Relaxed structures: Y2Co5P2

In Y2Co5P2, every P atom was replaced by As or Sb. Each began in the structure of Y2Co5P2, and the atoms and the lattice relaxed within its symmetry.

Y2Co5P2 (P4/mmm), spin-polarized, relaxed in LDA (our DFT code):
{"group": "P4/mmm", "cell": {"a": 3.801, "c": 8.191}, "sites": [["Co", "1c", 0.5, 0.5, 0], ["Co", "4i", 0, 0.5, 0.2314], ["P", "2h", 0.5, 0.5, 0.3441], ["Y", "1a", 0, 0, 0], ["Y", "1b", 0, 0, 0.5]]}

Y2Co5As2 (P4/mmm), spin-polarized, relaxed in LDA (our DFT code):
{"group": "P4/mmm", "cell": {"a": 3.909, "c": 8.303}, "sites": [["As", "2h", 0.5, 0.5, 0.3418], ["Co", "1c", 0.5, 0.5, 0], ["Co", "4i", 0, 0.5, 0.2197], ["Y", "1a", 0, 0, 0], ["Y", "1b", 0, 0, 0.5]]}

Y2Co5As2 (P4/mmm), spin-polarized, relaxed in r2SCAN (our DFT code) (doubtful):
{"group": "P4/mmm", "cell": {"a": 4.083, "c": 8.322}, "sites": [["As", "2h", 0.5, 0.5, 0.338], ["Co", "1c", 0.5, 0.5, 0], ["Co", "4i", 0, 0.5, 0.2164], ["Y", "1a", 0, 0, 0], ["Y", "1b", 0, 0, 0.5]]}

Y2Co5Sb2 (P4/mmm), spin-polarized, unstable to distortion according to a learned potential, relaxed in LDA (our DFT code):
{"group": "P4/mmm", "cell": {"a": 4.216, "c": 8.134}, "sites": [["Co", "1c", 0.5, 0.5, 0], ["Co", "4i", 0, 0.5, 0.181], ["Sb", "2h", 0.5, 0.5, 0.3274], ["Y", "1a", 0, 0, 0], ["Y", "1b", 0, 0, 0.5]]}

Y2Co5Sb2 (P4/mmm), spin-polarized, unstable to distortion according to a learned potential, relaxed in r2SCAN (our DFT code) (doubtful):
{"group": "P4/mmm", "cell": {"a": 4.351, "c": 8.35}, "sites": [["Co", "1c", 0.5, 0.5, 0], ["Co", "4i", 0, 0.5, 0.18], ["Sb", "2h", 0.5, 0.5, 0.3253], ["Y", "1a", 0, 0, 0], ["Y", "1b", 0, 0, 0.5]]}

Y2Co5As2 (P4/mmm), held on the lattice of Y2Co5P2, spin-polarized, relaxed in PBEsol (VASP):
{"group": "P4/mmm", "cell": {"a": 3.837, "c": 8.258}, "sites": [["As", "2h", 0.5, 0.5, 0.3473], ["Co", "1c", 0.5, 0.5, 0], ["Co", "4i", 0, 0.5, 0.2185], ["Y", "1a", 0, 0, 0], ["Y", "1b", 0, 0, 0.5]]}

Y2Co5As2 (P4/mmm), held on the lattice of Y2Co5P2, spin-polarized, relaxed in LDA (our DFT code):
{"group": "P4/mmm", "cell": {"a": 3.802, "c": 8.19}, "sites": [["As", "2h", 0.5, 0.5, 0.3473], ["Co", "1c", 0.5, 0.5, 0], ["Co", "4i", 0, 0.5, 0.2185], ["Y", "1a", 0, 0, 0], ["Y", "1b", 0, 0, 0.5]]}

Y2Co5As2 (P4/mmm), held on the lattice of Y2Co5P2, spin-polarized, relaxed in r2SCAN (our DFT code) (doubtful):
{"group": "P4/mmm", "cell": {"a": 3.872, "c": 8.365}, "sites": [["As", "2h", 0.5, 0.5, 0.3495], ["Co", "1c", 0.5, 0.5, 0], ["Co", "4i", 0, 0.5, 0.2159], ["Y", "1a", 0, 0, 0], ["Y", "1b", 0, 0, 0.5]]}
